Relaxed structures: TiSiC2

Shear strain was applied to TiSiC2 between [0001] and [11-20]. The strain is the decrease of the right angle between them, in hundredths of a radian. Indices refer to the conventional cell of the ordered crystal (P63mc). Only the atoms relaxed in the strained cells.

TiSiC2 (P63mc), +1.2% shear strain between [0001] and [11-20], relaxed in PBEsol (VASP):
{"group": "Cc", "cell": {"a": 3.221, "b": 5.58, "c": 10.289, "beta": 90.69}, "sites": [["C", "4a", 0.0006, 0.3332, 0.7443], ["C", "4a", 0.4978, 0.4998, 0.5111], ["Si", "4a", 0.4996, 0.1668, 0.0618], ["Ti", "4a", 0.002, 0.0001, 0.3067]]}

TiSiC2 (P63mc), +1.2% shear strain between [0001] and [11-20], relaxed in LDA (GPAW):
{"group": "Cc", "cell": {"a": 3.203, "b": 5.548, "c": 10.187, "beta": 90.69}, "sites": [["C", "4a", 0.0005, 0.3332, 0.7448], ["C", "4a", 0.4979, 0.4999, 0.5114], ["Si", "4a", 0.4996, 0.1668, 0.0616], ["Ti", "4a", 0.0019, 0.0001, 0.3063]]}

TiSiC2 (P63mc), +2.4% shear strain between [0001] and [11-20], relaxed in PBEsol (VASP):
{"group": "Cc", "cell": {"a": 3.222, "b": 5.58, "c": 10.289, "beta": 91.38}, "sites": [["C", "4a", 0.0012, 0.3329, 0.7443], ["C", "4a", 0.4956, 0.4994, 0.5111], ["Si", "4a", 0.4991, 0.1673, 0.0618], ["Ti", "4a", 0.004, 0.0004, 0.3068]]}

TiSiC2 (P63mc), +2.4% shear strain between [0001] and [11-20], relaxed in LDA (GPAW):
{"group": "Cc", "cell": {"a": 3.203, "b": 5.548, "c": 10.187, "beta": 91.38}, "sites": [["C", "4a", 0.001, 0.3329, 0.7448], ["C", "4a", 0.4959, 0.4994, 0.5113], ["Si", "4a", 0.4993, 0.1673, 0.0616], ["Ti", "4a", 0.0039, 0.0004, 0.3063]]}

TiSiC2 (P63mc), +3.6% shear strain between [0001] and [11-20], relaxed in PBEsol (VASP):
{"group": "Cc", "cell": {"a": 3.222, "b": 5.58, "c": 10.29, "beta": 92.06}, "sites": [["C", "4a", 0.0019, 0.3323, 0.7443], ["C", "4a", 0.4934, 0.4985, 0.511], ["Si", "4a", 0.4986, 0.1681, 0.0619], ["Ti", "4a", 0.0062, 0.0009, 0.3069]]}

TiSiC2 (P63mc), +3.6% shear strain between [0001] and [11-20], relaxed in LDA (GPAW):
{"group": "Cc", "cell": {"a": 3.204, "b": 5.548, "c": 10.188, "beta": 92.06}, "sites": [["C", "4a", 0.0016, 0.3324, 0.7448], ["C", "4a", 0.4937, 0.4986, 0.5113], ["Si", "4a", 0.4988, 0.1681, 0.0616], ["Ti", "4a", 0.0059, 0.0008, 0.3064]]}
